Relaxed structures from a DFT study of In on Zn's site in ZnO (P63mc)

They can include metastable forms, forms that only their symmetry keeps from distorting, and reference structures, such as a clean host or a free molecule. Many lattices were held, and may come from another functional.

A supercell with the defect (1 In, 36 O and 35 Zn atoms, charge +1), relaxed in r2SCAN:
72
Lattice="9.7223 0 0 4.8612 8.4198 0 0 0 10.4402" pbc="T T T"
Zn 3.3 1.884 0.013
Zn 6.429 1.884 0.013
Zn 8.069 4.724 0.013
Zn 11.383 4.724 0.013
Zn 6.504 7.433 0.013
Zn 12.947 7.434 0.013
Zn 9.726 7.487 0
O 3.229 1.867 1.982
O 6.487 1.867 1.982
O 4.858 4.676 1.967
O 8.105 4.669 1.982
O 11.334 4.669 1.982
O 6.476 7.491 1.982
O 9.719 7.482 1.974
O 12.963 7.491 1.982
O 9.72 1.869 2.051
Zn 4.857 0.929 2.611
Zn 3.243 3.743 2.612
Zn 6.471 3.743 2.612
Zn 4.857 6.539 2.612
Zn 8.102 6.548 2.611
Zn 11.336 6.548 2.611
Zn 1.653 0.912 2.677
Zn 8.062 0.912 2.677
Zn 9.719 3.781 2.677
O 1.619 0.94 4.636
O 4.864 0.937 4.582
O 8.109 0.94 4.636
O 3.247 3.746 4.584
O 6.48 3.747 4.584
O 9.725 3.739 4.636
O 4.864 6.546 4.584
O 8.106 6.551 4.582
O 11.344 6.551 4.582
Zn 3.259 1.884 5.217
Zn 6.47 1.884 5.216
Zn 4.864 4.68 5.222
Zn 8.089 4.688 5.216
Zn 11.362 4.688 5.217
Zn 6.484 7.468 5.217
Zn 9.726 7.487 5.21
Zn 12.968 7.469 5.216
Zn 9.726 1.873 5.271
O 3.25 1.878 7.196
O 6.467 1.879 7.195
O 4.858 4.675 7.203
O 8.085 4.681 7.195
O 11.354 4.682 7.196
O 6.477 7.466 7.195
O 9.719 7.483 7.188
O 12.962 7.467 7.195
O 9.72 1.869 7.283
Zn 1.656 0.909 7.763
Zn 4.858 0.927 7.814
Zn 8.059 0.909 7.763
Zn 3.242 3.742 7.827
Zn 6.473 3.743 7.826
Zn 9.718 3.785 7.763
Zn 4.857 6.539 7.827
Zn 8.104 6.549 7.814
Zn 11.333 6.55 7.814
O 1.696 0.895 9.783
O 4.864 0.926 9.794
O 8.032 0.896 9.783
O 3.236 3.74 9.813
O 6.491 3.74 9.812
O 9.725 3.829 9.783
O 4.863 6.558 9.812
O 8.115 6.557 9.794
O 11.335 6.557 9.794
In 9.726 1.874 10.417
Zn 4.864 4.68 10.432

A supercell with the defect (1 In, 96 O and 95 Zn atoms, charge +1), relaxed in r2SCAN:
192
Lattice="12.9631 0 0 6.4815 11.2264 0 0 0 15.6603" pbc="T T T"
Zn 3.315 1.882 0.01
Zn 9.65 1.882 0.01
Zn 11.297 4.738 0.01
Zn 14.629 4.738 0.01
Zn 8.131 10.222 0.01
Zn 17.797 10.223 0.01
O 3.233 1.871 1.98
O 6.481 1.871 1.976
O 9.728 1.871 1.98
O 12.962 1.871 2.039
O 4.857 4.675 1.973
O 8.105 4.675 1.973
O 11.345 4.672 1.98
O 14.58 4.672 1.979
O 6.481 7.488 1.973
O 9.721 7.484 1.976
O 12.962 7.48 1.977
O 16.204 7.483 1.976
O 8.098 10.296 1.98
O 11.339 10.292 1.977
O 14.586 10.292 1.977
O 17.827 10.296 1.979
Zn 4.866 0.933 2.617
Zn 8.095 0.933 2.616
Zn 3.245 3.744 2.624
Zn 6.481 3.743 2.607
Zn 9.716 3.744 2.624
Zn 4.862 6.547 2.607
Zn 8.099 6.547 2.607
Zn 11.34 6.554 2.617
Zn 14.584 6.554 2.617
Zn 6.481 9.349 2.624
Zn 9.726 9.35 2.617
Zn 12.962 9.355 2.607
Zn 16.199 9.35 2.617
Zn 1.658 0.912 2.667
Zn 11.303 0.912 2.667
Zn 12.962 3.787 2.667
O 1.62 0.937 4.622
O 4.858 0.938 4.591
O 8.106 0.938 4.591
O 11.345 0.937 4.621
O 3.238 3.741 4.597
O 6.482 3.743 4.584
O 9.726 3.741 4.597
O 12.964 3.742 4.621
O 4.862 6.549 4.584
O 8.102 6.549 4.584
O 11.343 6.545 4.591
O 14.584 6.545 4.591
O 6.482 9.359 4.597
O 9.719 9.358 4.591
O 12.964 9.356 4.584
O 16.209 9.358 4.591
Zn 3.248 1.875 5.243
Zn 6.483 1.873 5.218
Zn 9.717 1.875 5.243
Zn 4.865 4.68 5.218
Zn 8.1 4.68 5.218
Zn 11.337 4.683 5.243
Zn 14.59 4.683 5.243
Zn 6.482 7.482 5.218
Zn 9.721 7.484 5.219
Zn 12.964 7.486 5.219
Zn 16.207 7.484 5.219
Zn 8.103 10.284 5.243
Zn 11.345 10.29 5.218
Zn 14.583 10.291 5.218
Zn 17.825 10.285 5.243
Zn 12.964 1.872 5.258
O 3.237 1.869 7.218
O 6.481 1.872 7.196
O 9.725 1.869 7.218
O 12.963 1.871 7.232
O 4.861 4.677 7.196
O 8.101 4.677 7.196
O 11.345 4.675 7.218
O 14.58 4.675 7.218
O 6.481 7.483 7.196
O 9.72 7.483 7.196
O 12.962 7.484 7.196
O 16.204 7.483 7.196
O 8.101 10.294 7.218
O 11.342 10.29 7.195
O 14.583 10.29 7.195
O 17.824 10.294 7.218
Zn 4.865 0.932 7.826
Zn 8.097 0.932 7.826
Zn 3.245 3.744 7.831
Zn 6.481 3.742 7.825
Zn 9.716 3.745 7.831
Zn 4.861 6.547 7.825
Zn 8.1 6.547 7.825
Zn 11.342 6.553 7.826
Zn 14.582 6.554 7.826
Zn 6.481 9.348 7.832
Zn 9.726 9.352 7.826
Zn 12.962 9.355 7.822
Zn 16.199 9.352 7.826
Zn 1.62 0.935 7.856
Zn 11.342 0.935 7.856
Zn 12.962 3.741 7.856
O 1.616 0.939 9.845
O 4.865 0.934 9.806
O 8.1 0.934 9.806
O 11.349 0.939 9.846
O 3.247 3.745 9.811
O 6.482 3.744 9.806
O 9.718 3.746 9.811
O 12.964 3.737 9.845
O 4.863 6.548 9.806
O 8.102 6.549 9.806
O 11.344 6.553 9.807
O 14.584 6.553 9.807
O 6.482 9.35 9.812
O 9.727 9.354 9.807
O 12.964 9.356 9.802
O 16.201 9.355 9.807
Zn 3.255 1.876 10.425
Zn 6.483 1.874 10.428
Zn 9.71 1.877 10.425
Zn 4.867 4.681 10.435
Zn 8.097 4.681 10.435
Zn 11.332 4.687 10.425
Zn 14.596 4.687 10.425
Zn 6.482 7.479 10.435
Zn 9.721 7.483 10.428
Zn 12.964 7.488 10.429
Zn 16.207 7.483 10.428
Zn 8.105 10.277 10.425
Zn 11.347 10.29 10.429
Zn 14.581 10.29 10.429
Zn 17.823 10.278 10.426
Zn 12.964 1.872 10.478
O 3.257 1.878 12.414
O 6.481 1.876 12.41
O 9.705 1.879 12.414
O 4.863 4.679 12.419
O 8.098 4.679 12.419
O 11.327 4.688 12.414
O 14.598 4.688 12.414
O 6.481 7.48 12.419
O 9.717 7.481 12.41
O 12.962 7.486 12.412
O 16.208 7.481 12.41
O 8.103 10.272 12.414
O 11.344 10.29 12.412
O 14.582 10.29 12.412
O 17.823 10.272 12.414
O 12.963 1.871 12.506
Zn 1.664 0.909 12.98
Zn 4.874 0.93 13.033
Zn 8.087 0.93 13.033
Zn 11.297 0.909 12.981
Zn 3.249 3.746 13.041
Zn 6.48 3.742 13.042
Zn 9.712 3.747 13.041
Zn 12.962 3.794 12.98
Zn 4.86 6.548 13.042
Zn 8.101 6.548 13.042
Zn 11.339 6.563 13.033
Zn 14.585 6.563 13.033
Zn 6.481 9.344 13.041
Zn 9.733 9.345 13.033
Zn 16.192 9.345 13.033
Zn 12.962 9.355 13.039
O 1.7 0.89 15.005
O 4.879 0.925 15.017
O 8.085 0.925 15.017
O 11.265 0.891 15.005
O 3.234 3.739 15.029
O 6.482 3.741 15.026
O 9.73 3.739 15.029
O 12.963 3.834 15.004
O 4.86 6.55 15.026
O 8.104 6.55 15.026
O 11.344 6.571 15.017
O 14.583 6.57 15.016
O 9.741 9.346 15.017
O 16.186 9.346 15.016
O 6.482 9.364 15.03
O 12.964 9.356 15.02
In 12.964 1.872 15.624
Zn 6.482 1.874 15.658
Zn 4.868 4.682 15.654
Zn 8.096 4.682 15.655
Zn 6.482 7.477 15.654
Zn 9.72 7.483 15.658
Zn 12.964 7.496 15.658
Zn 16.207 7.483 15.658
Zn 11.353 10.286 15.658
Zn 14.575 10.286 15.658

A supercell with the defect (1 In, 36 O and 35 Zn atoms, charge +1), relaxed in HSE06 with r2SCAN's correction to the forces for the k-mesh:
72
Lattice="9.7644 0 0 4.8822 8.4562 0 0 0 10.4873" pbc="T T T"
Zn 3.311 1.892 0.011
Zn 6.459 1.891 0.011
Zn 8.104 4.741 0.011
Zn 11.43 4.741 0.011
Zn 6.53 7.467 0.011
Zn 9.767 7.519 0.002
Zn 13.004 7.467 0.011
O 3.245 1.876 1.99
O 6.515 1.876 1.99
O 9.762 1.877 2.048
O 4.88 4.696 1.979
O 8.14 4.69 1.99
O 11.384 4.69 1.99
O 6.505 7.522 1.99
O 9.762 7.515 1.986
O 13.019 7.522 1.99
Zn 4.879 0.933 2.625
Zn 3.258 3.76 2.625
Zn 6.501 3.759 2.625
Zn 4.879 6.568 2.625
Zn 8.137 6.576 2.624
Zn 11.385 6.576 2.625
Zn 1.662 0.915 2.683
Zn 8.097 0.916 2.683
Zn 9.761 3.799 2.682
O 4.884 0.94 4.606
O 3.259 3.761 4.607
O 6.508 3.761 4.607
O 9.766 3.756 4.65
O 4.884 6.575 4.607
O 8.139 6.578 4.606
O 11.393 6.578 4.606
O 1.626 0.942 4.65
O 8.141 0.942 4.651
Zn 3.27 1.89 5.241
Zn 6.498 1.89 5.241
Zn 4.885 4.7 5.246
Zn 8.124 4.707 5.241
Zn 11.409 4.706 5.241
Zn 6.511 7.501 5.241
Zn 9.767 7.519 5.235
Zn 13.023 7.501 5.241
Zn 9.767 1.881 5.28
O 3.263 1.886 7.23
O 6.498 1.885 7.23
O 4.881 4.697 7.237
O 8.124 4.701 7.23
O 11.402 4.702 7.23
O 6.506 7.503 7.231
O 9.763 7.516 7.224
O 13.019 7.503 7.231
O 9.763 1.878 7.302
Zn 1.66 0.918 7.798
Zn 4.88 0.932 7.85
Zn 8.1 0.918 7.797
Zn 9.762 3.796 7.798
Zn 8.14 6.578 7.85
Zn 11.384 6.578 7.85
Zn 3.258 3.76 7.861
Zn 6.502 3.759 7.861
Zn 4.88 6.57 7.861
O 1.687 0.908 9.832
O 4.884 0.931 9.842
O 8.08 0.908 9.832
O 9.767 3.826 9.832
O 8.148 6.584 9.842
O 11.385 6.584 9.842
O 3.25 3.756 9.858
O 6.518 3.756 9.858
O 4.884 6.586 9.858
In 9.767 1.881 10.47
Zn 4.885 4.7 10.481

A supercell with the defect (1 In, 36 O and 35 Zn atoms, charge +1), relaxed in PBEsol with r2SCAN's correction to the forces for the k-mesh:
72
Lattice="9.708 0 0 4.854 8.4074 0 0 0 10.449" pbc="T T T"
Zn 3.295 1.882 0.015
Zn 6.421 1.883 0.015
Zn 8.056 4.717 0.015
Zn 11.367 4.717 0.015
Zn 6.494 7.422 0.015
Zn 12.93 7.424 0.015
Zn 9.712 7.477 0.004
O 3.225 1.865 1.982
O 6.476 1.865 1.982
O 4.85 4.668 1.969
O 8.091 4.662 1.982
O 11.318 4.662 1.982
O 6.466 7.477 1.982
O 9.704 7.471 1.975
O 12.943 7.478 1.982
O 9.705 1.866 2.057
Zn 4.849 0.927 2.616
Zn 3.238 3.737 2.618
Zn 6.461 3.737 2.618
Zn 4.849 6.528 2.618
Zn 8.089 6.537 2.616
Zn 11.318 6.537 2.616
Zn 1.651 0.908 2.677
Zn 8.048 0.909 2.677
Zn 9.703 3.777 2.677
O 1.618 0.938 4.635
O 4.857 0.935 4.586
O 8.096 0.938 4.635
O 3.242 3.741 4.588
O 6.471 3.741 4.588
O 9.711 3.736 4.635
O 4.857 6.537 4.588
O 8.094 6.542 4.586
O 11.328 6.542 4.586
Zn 3.254 1.881 5.223
Zn 6.462 1.881 5.223
Zn 4.858 4.674 5.23
Zn 8.078 4.681 5.224
Zn 11.345 4.681 5.223
Zn 6.474 7.459 5.224
Zn 9.712 7.476 5.217
Zn 12.949 7.459 5.223
Zn 9.712 1.871 5.268
O 3.245 1.875 7.2
O 6.457 1.875 7.2
O 4.851 4.668 7.208
O 8.073 4.674 7.2
O 11.337 4.674 7.2
O 6.467 7.456 7.201
O 9.705 7.471 7.194
O 12.943 7.456 7.2
O 9.705 1.866 7.276
Zn 1.651 0.91 7.769
Zn 4.85 0.925 7.823
Zn 8.05 0.91 7.769
Zn 3.238 3.736 7.836
Zn 6.463 3.736 7.836
Zn 9.705 3.775 7.77
Zn 4.85 6.53 7.836
Zn 8.092 6.539 7.823
Zn 11.317 6.539 7.823
O 1.695 0.893 9.786
O 4.857 0.924 9.801
O 8.02 0.894 9.785
O 3.233 3.736 9.819
O 6.48 3.736 9.819
O 9.711 3.826 9.786
O 4.857 6.548 9.819
O 8.104 6.548 9.801
O 11.318 6.548 9.801
In 9.713 1.872 10.432
Zn 4.857 4.674 10.446
